Relaxed structures: Ag2O

One point defect at a time was put into Ag2O: O vacancy; Ag vacancy. The perfect cell has 48 atoms. Its lattice was held, and the atoms relaxed.

A neutral O vacancy in Ag2O (Pn-3m), 48-atom cell, relaxed in LDA:
{"group": "P-43m", "cell": {"a": 9.274}, "sites": [["Ag", "4e", 0.1033, 0.1033, 0.1033], ["Ag", "4e", 0.375, 0.375, 0.625], ["Ag", "12i", 0.1205, 0.3689, 0.3689], ["Ag", "12i", 0.1245, 0.1245, 0.6261], ["O", "1b", 0.5, 0.5, 0.5], ["O", "3c", 0, 0.5, 0.5], ["O", "3d", 0, 0, 0.5], ["O", "4e", 0.2363, 0.2363, 0.2363], ["O", "4e", 0.2501, 0.2501, 0.7499]]}

A neutral Ag vacancy in Ag2O (Pn-3m), 48-atom cell, relaxed in LDA:
{"group": "R-3m", "cell": {"a": 13.115, "c": 16.063}, "sites": [["Ag", "3a", 0, 0, 0], ["Ag", "9d", 0, 0.5, 0.5], ["Ag", "9e", 0, 0.5, 0], ["Ag", "18f", 0, 0.2556, 0], ["Ag", "18g", 0, 0.2542, 0.5], ["Ag", "18h", 0.0801, 0.1601, 0.6573], ["Ag", "18h", 0.0833, 0.1666, 0.1656], ["O", "6c", 0, 0, 0.1243], ["O", "6c", 0, 0, 0.3944], ["O", "18h", 0.001, 0.5005, 0.8745], ["O", "18h", 0.0073, 0.5037, 0.3732]]}
